Ni2AuCuSn4 (P312)

Ni2AuCuSn4 was modelled from Co2AuCuSn4 (P-3m1; itself made from SnCu by substitution) by replacing Co by Ni, then rearranging the Cu and Au atoms into a pattern of space group P312.

How was it computed?
We optimised the atoms and lattice with plane-wave r2SCAN in our DFT code, keeping the symmetry. We then ran the hybrid HSE06 (our DFT code) on the result. For comparison we relaxed it with PBEsol (our DFT code).

Computing times, on virtual CPUs of a shared AMD EPYC server
Method | k-points | One run
r2SCAN (our DFT code) | 5×5×3 | 1.7 min on 2 CPUs
r2SCAN (VASP) | 5×5×3 | not given
PBEsol (our DFT code) | 5×5×3 | 2.2 min on 1 CPU
r2SCAN+rVV10 (our DFT code) | 5×5×3 | 57 s on 2 CPUs
HSE06 (our DFT code) | 5×5×3 | 87 s on 16 CPUs
HSE12s (our DFT code) | 5×5×3 | 98 s on 16 CPUs
One run is the wall time to compute the 24-atom cell from scratch, at fixed geometry with those k-points, plus any analysis of its bands, orbitals and charges, which differs between methods.

The properties listed below are for a state with no moment on Ni. HSE06 tends to make a metal's bands too wide and its moments too large, so a GGA is often nearer to measurement. The density of states is a broadened average over interpolated bands, and can be 20% or more from the value at the Fermi level itself. The k-mesh alone can make changes of about 3% in the density of states, so its trend here is hardly resolved.

What does the calculation predict?
Property | Method and value
Formation energy (eV/atom) | r2SCAN gives −0.145, PBEsol gives −0.228
Volume per atom (Å³) | r2SCAN gives 18.70, PBEsol gives 18.40
Density of states within 0.4 eV of E_F (states/eV per atom) | r2SCAN gives 0.41, HSE06 gives 0.32, PBEsol gives 0.43

It has no band gap in r2SCAN, and the states at the Fermi level are mainly Sn p and Ni d. It has none in HSE06 or HSE12s either.

What is known of its stability?
At 0 K, PBEsol finds no imaginary vibration at the zone centre. In r2SCAN another ordering, of space group P-3m1, lies 10 meV/atom lower.

Where are the atoms?
The crystal is trigonal, P312 (No. 149), with a = 7.051 Å, c = 10.422 Å. Its sites are Ni 2g (0, 0, 0.2513), 2h (1/3, 2/3, 0.2560), 2i (2/3, 1/3, 0.2510); Cu 1b (0, 0, 1/2), 1d (1/3, 2/3, 1/2), 1a (0, 0, 0); Au 1f (2/3, 1/3, 1/2), 1c (1/3, 2/3, 0), 1e (2/3, 1/3, 0); Sn 6l (0.0001, 0.3265, 0.1434), 6l (0.0090, 0.3329, 0.6348).